Relaxed structures: Sn5Ge7

In Sn5Ge7, one Ge atom in 21 (next to 4 Sn) was replaced by B, As or In. All runs used one cell of 36 atoms, in which the atoms and the lattice relaxed.

Sn5Ge7 (P3), relaxed in r2SCAN:
{"group": "P3", "cell": {"a": 7.388, "c": 7.048}, "sites": [["Ge", "1a", 0, 0, 0.4447], ["Ge", "1b", "1/3", "2/3", 0.0432], ["Ge", "1c", "2/3", "1/3", 0.0652], ["Ge", "1c", "2/3", "1/3", 0.4182], ["Ge", "3d", 0.3512, 0.3469, 0.9459], ["Sn", "1a", 0, 0, 0.0676], ["Sn", "1b", "1/3", "2/3", 0.4187], ["Sn", "3d", 0.3394, 0.3225, 0.5682]]}

B substituting for Ge (next to 4 Sn) in Sn5Ge7 (P3), 1 in 21, relaxed in r2SCAN:
{"group": "R3", "cell": {"a": 12.651, "c": 21.033}, "sites": [["B", "3a", 0, 0, 0.8147], ["Ge", "3a", 0, 0, 0.1482], ["Ge", "3a", 0, 0, 0.4801], ["Ge", "9b", 0.0005, 0.3319, 0.0142], ["Ge", "9b", 0.001, 0.6724, 0.806], ["Ge", "9b", 0.0014, 0.6667, 0.688], ["Ge", "9b", 0.0996, 0.552, 0.9821], ["Ge", "9b", 0.1033, 0.5541, 0.6447], ["Ge", "9b", 0.1057, 0.5547, 0.3176], ["Sn", "3a", 0, 0, 0.0231], ["Sn", "3a", 0, 0, 0.3549], ["Sn", "3a", 0, 0, 0.704], ["Sn", "9b", 0.0008, 0.3362, 0.4731], ["Sn", "9b", 0.0909, 0.895, 0.8513], ["Sn", "9b", 0.1001, 0.8786, 0.1901], ["Sn", "9b", 0.1018, 0.8818, 0.5245]]}

As substituting for Ge (next to 4 Sn) in Sn5Ge7 (P3), 1 in 21, relaxed in r2SCAN:
{"group": "R3", "cell": {"a": 12.81, "c": 21.167}, "sites": [["As", "3a", 0, 0, 0.8148], ["Ge", "3a", 0, 0, 0.1478], ["Ge", "3a", 0, 0, 0.4814], ["Ge", "9b", 0.0001, 0.6674, 0.3547], ["Ge", "9b", 0.0009, 0.3341, 0.0139], ["Ge", "9b", 0.0009, 0.6655, 0.1389], ["Ge", "9b", 0.099, 0.5517, 0.3163], ["Ge", "9b", 0.1014, 0.553, 0.9817], ["Ge", "9b", 0.1015, 0.553, 0.6492], ["Sn", "3a", 0, 0, 0.0226], ["Sn", "3a", 0, 0, 0.3558], ["Sn", "3a", 0, 0, 0.6869], ["Sn", "9b", 0.0029, 0.3354, 0.139], ["Sn", "9b", 0.1005, 0.8806, 0.1894], ["Sn", "9b", 0.1013, 0.8818, 0.5238], ["Sn", "9b", 0.1052, 0.8798, 0.8565]]}

In substituting for Ge (next to 4 Sn) in Sn5Ge7 (P3), 1 in 21, relaxed in r2SCAN:
{"group": "R3", "cell": {"a": 12.804, "c": 21.344}, "sites": [["Ge", "3a", 0, 0, 0.1481], ["Ge", "3a", 0, 0, 0.4814], ["Ge", "9b", 0.0004, 0.669, 0.139], ["Ge", "9b", 0.0004, 0.6682, 0.6889], ["Ge", "9b", 0.0005, 0.3317, 0.6818], ["Ge", "9b", 0.0978, 0.5509, 0.6506], ["Ge", "9b", 0.1002, 0.5526, 0.3123], ["Ge", "9b", 0.1004, 0.5523, 0.9823], ["In", "3a", 0, 0, 0.8114], ["Sn", "3a", 0, 0, 0.0226], ["Sn", "3a", 0, 0, 0.3563], ["Sn", "3a", 0, 0, 0.683], ["Sn", "9b", 0.0015, 0.337, 0.4726], ["Sn", "9b", 0.1029, 0.876, 0.8604], ["Sn", "9b", 0.1032, 0.8802, 0.5211], ["Sn", "9b", 0.104, 0.8828, 0.1901]]}
